Relaxed structures: SrMgGa4

In SrMgGa4, every Ga atom was replaced by Al, Si or Zn. Each began in the structure of SrMgGa4, and the atoms and the lattice relaxed within its symmetry.

SrMgGa4 (P6/mmm), relaxed in r2SCAN (our DFT code):
{"group": "P6/mmm", "cell": {"a": 4.514, "c": 7.241}, "sites": [["Ga", "4h", "1/3", "2/3", 0.3018], ["Mg", "1b", 0, 0, 0.5], ["Sr", "1a", 0, 0, 0]]}

SrMgGa4 (P6/mmm), relaxed in PBEsol+D3 (GPAW):
{"group": "P6/mmm", "cell": {"a": 4.524, "c": 6.972}, "sites": [["Ga", "4h", "1/3", "2/3", 0.2957], ["Mg", "1b", 0, 0, 0.5], ["Sr", "1a", 0, 0, 0]]}

SrMgGa4 (P6/mmm), relaxed in r2SCAN+SOC (our DFT code):
{"group": "P6/mmm", "cell": {"a": 4.527, "c": 7.211}, "sites": [["Ga", "4h", "1/3", "2/3", 0.3034], ["Mg", "1b", 0, 0, 0.5], ["Sr", "1a", 0, 0, 0]]}

SrMgGa4 (P6/mmm), relaxed in MS1 (VASP):
{"group": "P6/mmm", "cell": {"a": 4.576, "c": 7.129}, "sites": [["Ga", "4h", "1/3", "2/3", 0.3032], ["Mg", "1b", 0, 0, 0.5], ["Sr", "1a", 0, 0, 0]]}

SrMgGa4 (P6/mmm), relaxed in HSE06 (our DFT code):
{"group": "P6/mmm", "cell": {"a": 4.528, "c": 7.256}, "sites": [["Ga", "4h", "1/3", "2/3", 0.2952], ["Mg", "1b", 0, 0, 0.5], ["Sr", "1a", 0, 0, 0]]}

SrMgAl4 (P6/mmm), relaxed in PBEsol+D3 (GPAW):
{"group": "P6/mmm", "cell": {"a": 4.607, "c": 7.047}, "sites": [["Al", "4h", "1/3", "2/3", 0.2955], ["Mg", "1b", 0, 0, 0.5], ["Sr", "1a", 0, 0, 0]]}

SrMgAl4 (P6/mmm), relaxed in MS1 (VASP):
{"group": "P6/mmm", "cell": {"a": 4.585, "c": 7.457}, "sites": [["Al", "4h", "1/3", "2/3", 0.2931], ["Mg", "1b", 0, 0, 0.5], ["Sr", "1a", 0, 0, 0]]}

SrMgAl4 (P6/mmm), relaxed in HSE06 (our DFT code):
{"group": "P6/mmm", "cell": {"a": 4.613, "c": 7.287}, "sites": [["Al", "4h", "1/3", "2/3", 0.2963], ["Mg", "1b", 0, 0, 0.5], ["Sr", "1a", 0, 0, 0]]}

SrMgSi4 (P6/mmm), relaxed in PBEsol+D3 (GPAW):
{"group": "P6/mmm", "cell": {"a": 4.442, "c": 6.535}, "sites": [["Mg", "1b", 0, 0, 0.5], ["Si", "4h", "1/3", "2/3", 0.3117], ["Sr", "1a", 0, 0, 0]]}

SrMgSi4 (P6/mmm), relaxed in r2SCAN+SOC (our DFT code):
{"group": "P6/mmm", "cell": {"a": 4.493, "c": 6.714}, "sites": [["Mg", "1b", 0, 0, 0.5], ["Si", "4h", "1/3", "2/3", 0.318], ["Sr", "1a", 0, 0, 0]]}

SrMgSi4 (P6/mmm), relaxed in MS1 (VASP):
{"group": "P6/mmm", "cell": {"a": 4.522, "c": 6.699}, "sites": [["Mg", "1b", 0, 0, 0.5], ["Si", "4h", "1/3", "2/3", 0.3195], ["Sr", "1a", 0, 0, 0]]}

SrMgSi4 (P6/mmm), relaxed in HSE06 (our DFT code):
{"group": "P6/mmm", "cell": {"a": 4.471, "c": 6.745}, "sites": [["Mg", "1b", 0, 0, 0.5], ["Si", "4h", "1/3", "2/3", 0.3168], ["Sr", "1a", 0, 0, 0]]}

SrMgZn4 (P6/mmm), relaxed in PBEsol (our DFT code):
{"group": "P6/mmm", "cell": {"a": 4.368, "c": 7.282}, "sites": [["Mg", "1b", 0, 0, 0.5], ["Sr", "1a", 0, 0, 0], ["Zn", "4h", "1/3", "2/3", 0.3119]]}

SrMgZn4 (P6/mmm), relaxed in PBEsol+D3 (GPAW):
{"group": "P6/mmm", "cell": {"a": 4.323, "c": 7.204}, "sites": [["Mg", "1b", 0, 0, 0.5], ["Sr", "1a", 0, 0, 0], ["Zn", "4h", "1/3", "2/3", 0.311]]}

SrMgZn4 (P6/mmm), relaxed in r2SCAN+SOC (our DFT code):
{"group": "P6/mmm", "cell": {"a": 4.385, "c": 7.397}, "sites": [["Mg", "1b", 0, 0, 0.5], ["Sr", "1a", 0, 0, 0], ["Zn", "4h", "1/3", "2/3", 0.3155]]}

SrMgZn4 (P6/mmm), relaxed in MS1 (VASP):
{"group": "P6/mmm", "cell": {"a": 4.383, "c": 7.395}, "sites": [["Mg", "1b", 0, 0, 0.5], ["Sr", "1a", 0, 0, 0], ["Zn", "4h", "1/3", "2/3", 0.3152]]}

SrMgZn4 (P6/mmm), relaxed in HSE06 (our DFT code):
{"group": "P6/mmm", "cell": {"a": 4.45, "c": 7.494}, "sites": [["Mg", "1b", 0, 0, 0.5], ["Sr", "1a", 0, 0, 0], ["Zn", "4h", "1/3", "2/3", 0.31]]}

SrMgAl4 (P6/mmm), held on the lattice of SrMgGa4, relaxed in r2SCAN (our DFT code):
{"group": "P6/mmm", "cell": {"a": 4.528, "c": 7.211}, "sites": [["Al", "4h", "1/3", "2/3", 0.2984], ["Mg", "1b", 0, 0, 0.5], ["Sr", "1a", 0, 0, 0]]}

SrMgAl4 (P6/mmm), held on the lattice of SrMgGa4, relaxed in PBEsol (our DFT code):
{"group": "P6/mmm", "cell": {"a": 4.529, "c": 7.043}, "sites": [["Al", "4h", "1/3", "2/3", 0.2909], ["Mg", "1b", 0, 0, 0.5], ["Sr", "1a", 0, 0, 0]]}

SrMgAl4 (P6/mmm), held on the lattice of SrMgGa4, relaxed in PBEsol+D3 (GPAW):
{"group": "P6/mmm", "cell": {"a": 4.522, "c": 6.975}, "sites": [["Al", "4h", "1/3", "2/3", 0.2907], ["Mg", "1b", 0, 0, 0.5], ["Sr", "1a", 0, 0, 0]]}

SrMgAl4 (P6/mmm), held on the lattice of SrMgGa4, relaxed in r2SCAN+SOC (our DFT code):
{"group": "P6/mmm", "cell": {"a": 4.528, "c": 7.21}, "sites": [["Al", "4h", "1/3", "2/3", 0.2983], ["Mg", "1b", 0, 0, 0.5], ["Sr", "1a", 0, 0, 0]]}

SrMgAl4 (P6/mmm), held on the lattice of SrMgGa4, relaxed in MS1 (VASP):
{"group": "P6/mmm", "cell": {"a": 4.578, "c": 7.127}, "sites": [["Al", "4h", "1/3", "2/3", 0.2904], ["Mg", "1b", 0, 0, 0.5], ["Sr", "1a", 0, 0, 0]]}

SrMgAl4 (P6/mmm), held on the lattice of SrMgGa4, relaxed in HSE06 (our DFT code):
{"group": "P6/mmm", "cell": {"a": 4.528, "c": 7.257}, "sites": [["Al", "4h", "1/3", "2/3", 0.2921], ["Mg", "1b", 0, 0, 0.5], ["Sr", "1a", 0, 0, 0]]}
